Relaxed structures: B5N2P3

Films of B5N2P3 with (010) faces were cut to different thicknesses. Each has the bulk's composition, and bare surfaces. Indices refer to the conventional cell of the ordered crystal (Imm2). The in-plane lattice was held at the bulk's, and all atoms relaxed.

The (010) surface of B5N2P3 (Imm2), 7.4 Å film, relaxed in PBE (GPAW):
10
Lattice="2.9718 0 0 0 4.2175 0 0 0 18.8934" pbc="T T F"
P 1.486 0.988 6.32
B 0 0.056 7.025
B 1.486 2.246 7.928
N 0 3.14 8.032
P 1.486 1.049 9.447
B 0 4.014 9.447
N 0 3.14 10.861
B 1.486 2.246 10.965
B 0 0.056 11.869
P 1.486 0.988 12.573

The (010) surface of B5N2P3 (Imm2), 14.8 Å film, relaxed in PBE (GPAW):
20
Lattice="2.9718 0 0 0 4.2175 0 0 0 26.2917" pbc="T T F"
P 1.486 1.003 6.32
B 0 0.067 7.019
B 1.486 2.269 7.924
N 0 3.155 8.024
P 1.486 1.053 9.432
B 0 4.034 9.459
N 0 3.171 10.822
B 1.486 2.297 10.915
B 0 4.059 12.144
P 1.486 1.034 12.393
P 0 3.143 13.899
B 1.486 1.95 14.148
B 0 0.188 15.377
N 1.486 1.062 15.47
B 1.486 1.925 16.832
P 0 3.162 16.86
N 1.486 1.046 18.268
B 0 0.16 18.368
B 1.486 2.176 19.273
P 0 3.112 19.972

The (010) surface of B5N2P3 (Imm2), 22.2 Å film, relaxed in PBE (GPAW):
30
Lattice="2.9718 0 0 0 4.2175 0 0 0 33.69" pbc="T T F"
P 1.486 1.009 6.318
B 0 0.073 7.016
B 1.486 2.274 7.921
N 0 3.161 8.021
P 1.486 1.059 9.43
B 0 4.04 9.457
N 0 3.176 10.819
B 1.486 2.302 10.912
B 0 4.065 12.142
P 1.486 1.04 12.39
P 0 3.147 13.896
B 1.486 1.954 14.146
B 0 0.196 15.374
N 1.486 1.067 15.466
B 1.486 1.926 16.845
P 0 3.153 16.845
N 1.486 1.067 18.224
B 0 0.196 18.316
B 1.486 1.954 19.544
P 0 3.147 19.794
P 1.486 1.04 21.3
B 0 4.065 21.548
B 1.486 2.302 22.778
N 0 3.176 22.871
B 0 4.04 24.233
P 1.486 1.059 24.26
N 0 3.161 25.669
B 1.486 2.274 25.769
B 0 0.073 26.674
P 1.486 1.009 27.372
